Relaxed structures: In7N3Sb4

Hydrostatic pressure was applied to In7N3Sb4. The atoms and the lattice relaxed at each pressure.

In7N3Sb4 (R3), relaxed in HISS+SOC (our DFT code):
{"group": "R3", "cell": {"a": 10.767, "c": 10.016}, "sites": [["In", "3a", 0, 0, 0.025], ["In", "9b", 0.0276, 0.8278, 0.6279], ["In", "9b", 0.0822, 0.4119, 0.0312], ["N", "9b", 0.1401, 0.4428, 0.2473], ["Sb", "3a", 0, 0, 0.2982], ["Sb", "9b", 0.0597, 0.8086, 0.9026]]}

In7N3Sb4 (R3), relaxed in LDA (CP2K):
{"group": "R3", "cell": {"a": 10.742, "c": 10.008}, "sites": [["In", "3a", 0, 0, 0.026], ["In", "9b", 0.027, 0.8266, 0.6271], ["In", "9b", 0.0815, 0.4112, 0.032], ["N", "9b", 0.1394, 0.4426, 0.2471], ["Sb", "3a", 0, 0, 0.3003], ["Sb", "9b", 0.0611, 0.8092, 0.9017]]}

In7N3Sb4 (R3), at 2 GPa, relaxed in r2SCAN (our DFT code):
{"group": "R3", "cell": {"a": 10.764, "c": 10.042}, "sites": [["In", "3a", 0, 0, 0.0269], ["In", "9b", 0.0267, 0.8265, 0.6263], ["In", "9b", 0.0804, 0.4103, 0.0328], ["N", "9b", 0.1393, 0.4426, 0.2472], ["Sb", "3a", 0, 0, 0.3008], ["Sb", "9b", 0.0615, 0.8097, 0.9011]]}

In7N3Sb4 (R3), at 2 GPa, relaxed in PBEsol (our DFT code):
{"group": "R3", "cell": {"a": 10.694, "c": 9.991}, "sites": [["In", "3a", 0, 0, 0.0288], ["In", "9b", 0.0255, 0.8253, 0.6245], ["In", "9b", 0.0786, 0.409, 0.0341], ["N", "9b", 0.1386, 0.4429, 0.2473], ["Sb", "3a", 0, 0, 0.304], ["Sb", "9b", 0.0631, 0.8103, 0.8999]]}

In7N3Sb4 (R3), at 2 GPa, relaxed in HSE06 (our DFT code):
{"group": "R3", "cell": {"a": 10.736, "c": 10.006}, "sites": [["In", "3a", 0, 0, 0.027], ["In", "9b", 0.0265, 0.8266, 0.6261], ["In", "9b", 0.0803, 0.4103, 0.0327], ["N", "9b", 0.1393, 0.4427, 0.2472], ["Sb", "3a", 0, 0, 0.3013], ["Sb", "9b", 0.0614, 0.8094, 0.9012]]}

In7N3Sb4 (R3), at 2 GPa, relaxed in HISS+SOC (our DFT code):
{"group": "R3", "cell": {"a": 10.676, "c": 9.939}, "sites": [["In", "3a", 0, 0, 0.0261], ["In", "9b", 0.0271, 0.8271, 0.6271], ["In", "9b", 0.0814, 0.4111, 0.0318], ["N", "9b", 0.1397, 0.4427, 0.2472], ["Sb", "3a", 0, 0, 0.2996], ["Sb", "9b", 0.0605, 0.8089, 0.902]]}

In7N3Sb4 (R3), at 2 GPa, relaxed in LDA (CP2K):
{"group": "R3", "cell": {"a": 10.642, "c": 9.932}, "sites": [["In", "3a", 0, 0, 0.0274], ["In", "9b", 0.0264, 0.8257, 0.6263], ["In", "9b", 0.0807, 0.4103, 0.0327], ["N", "9b", 0.139, 0.4426, 0.2472], ["Sb", "3a", 0, 0, 0.3018], ["Sb", "9b", 0.0621, 0.8098, 0.9008]]}

In7N3Sb4 (R3), at 4 GPa, relaxed in r2SCAN (our DFT code):
{"group": "R3", "cell": {"a": 10.669, "c": 9.972}, "sites": [["In", "3a", 0, 0, 0.0281], ["In", "9b", 0.0261, 0.8256, 0.6254], ["In", "9b", 0.0796, 0.4094, 0.0336], ["N", "9b", 0.1389, 0.4425, 0.2473], ["Sb", "3a", 0, 0, 0.3022], ["Sb", "9b", 0.0625, 0.8102, 0.9003]]}

In7N3Sb4 (R3), at 4 GPa, relaxed in PBEsol (our DFT code):
{"group": "R3", "cell": {"a": 10.595, "c": 9.926}, "sites": [["In", "3a", 0, 0, 0.0304], ["In", "9b", 0.0249, 0.8241, 0.6234], ["In", "9b", 0.0777, 0.4078, 0.0351], ["N", "9b", 0.1381, 0.4429, 0.2474], ["Sb", "3a", 0, 0, 0.3055], ["Sb", "9b", 0.0643, 0.8112, 0.8988]]}

In7N3Sb4 (R3), at 4 GPa, relaxed in HSE06 (our DFT code):
{"group": "R3", "cell": {"a": 10.644, "c": 9.936}, "sites": [["In", "3a", 0, 0, 0.0283], ["In", "9b", 0.026, 0.8258, 0.6252], ["In", "9b", 0.0795, 0.4093, 0.0334], ["N", "9b", 0.1388, 0.4427, 0.2473], ["Sb", "3a", 0, 0, 0.3027], ["Sb", "9b", 0.0622, 0.8099, 0.9004]]}

In7N3Sb4 (R3), at 4 GPa, relaxed in HISS+SOC (our DFT code):
{"group": "R3", "cell": {"a": 10.593, "c": 9.874}, "sites": [["In", "3a", 0, 0, 0.0272], ["In", "9b", 0.0266, 0.8264, 0.6264], ["In", "9b", 0.0807, 0.4103, 0.0323], ["N", "9b", 0.1393, 0.4426, 0.2473], ["Sb", "3a", 0, 0, 0.3009], ["Sb", "9b", 0.0612, 0.8093, 0.9013]]}

In7N3Sb4 (R3), at 4 GPa, relaxed in LDA (CP2K):
{"group": "R3", "cell": {"a": 10.552, "c": 9.868}, "sites": [["In", "3a", 0, 0, 0.0287], ["In", "9b", 0.0258, 0.8247, 0.6254], ["In", "9b", 0.0799, 0.4093, 0.0334], ["N", "9b", 0.1385, 0.4426, 0.2473], ["Sb", "3a", 0, 0, 0.3032], ["Sb", "9b", 0.063, 0.8105, 0.8999]]}

In7N3Sb4 (R3), at 6 GPa, relaxed in r2SCAN (our DFT code):
{"group": "R3", "cell": {"a": 10.583, "c": 9.912}, "sites": [["In", "3a", 0, 0, 0.0293], ["In", "9b", 0.0256, 0.8247, 0.6246], ["In", "9b", 0.0788, 0.4084, 0.0344], ["N", "9b", 0.1385, 0.4425, 0.2474], ["Sb", "3a", 0, 0, 0.3034], ["Sb", "9b", 0.0634, 0.8109, 0.8994]]}

In7N3Sb4 (R3), at 6 GPa, relaxed in PBEsol (our DFT code):
{"group": "R3", "cell": {"a": 10.504, "c": 9.872}, "sites": [["In", "3a", 0, 0, 0.0318], ["In", "9b", 0.0242, 0.8228, 0.6224], ["In", "9b", 0.0767, 0.4066, 0.0362], ["N", "9b", 0.1376, 0.4429, 0.2477], ["Sb", "3a", 0, 0, 0.307], ["Sb", "9b", 0.0654, 0.8122, 0.8975]]}

In7N3Sb4 (R3), at 6 GPa, relaxed in r2SCAN-L (VASP):
{"group": "R3", "cell": {"a": 10.601, "c": 9.936}, "sites": [["In", "3a", 0, 0, 0.0302], ["In", "9b", 0.0253, 0.8241, 0.6241], ["In", "9b", 0.0788, 0.4078, 0.0346], ["N", "9b", 0.1381, 0.4424, 0.2475], ["Sb", "3a", 0, 0, 0.3045], ["Sb", "9b", 0.0634, 0.8113, 0.8989]]}

In7N3Sb4 (R3), at 6 GPa, relaxed in HSE06 (our DFT code):
{"group": "R3", "cell": {"a": 10.559, "c": 9.874}, "sites": [["In", "3a", 0, 0, 0.0295], ["In", "9b", 0.0254, 0.8249, 0.6244], ["In", "9b", 0.0787, 0.4084, 0.0341], ["N", "9b", 0.1384, 0.4427, 0.2474], ["Sb", "3a", 0, 0, 0.304], ["Sb", "9b", 0.0631, 0.8104, 0.8996]]}

In7N3Sb4 (R3), at 6 GPa, relaxed in HISS+SOC (our DFT code):
{"group": "R3", "cell": {"a": 10.517, "c": 9.816}, "sites": [["In", "3a", 0, 0, 0.0283], ["In", "9b", 0.0261, 0.8258, 0.6257], ["In", "9b", 0.08, 0.4095, 0.033], ["N", "9b", 0.139, 0.4426, 0.2473], ["Sb", "3a", 0, 0, 0.302], ["Sb", "9b", 0.062, 0.8097, 0.9007]]}

In7N3Sb4 (R3), at 6 GPa, relaxed in LDA (CP2K):
{"group": "R3", "cell": {"a": 10.468, "c": 9.814}, "sites": [["In", "3a", 0, 0, 0.03], ["In", "9b", 0.0252, 0.8236, 0.6245], ["In", "9b", 0.0792, 0.4084, 0.0343], ["N", "9b", 0.1381, 0.4426, 0.2474], ["Sb", "3a", 0, 0, 0.3044], ["Sb", "9b", 0.064, 0.8113, 0.899]]}
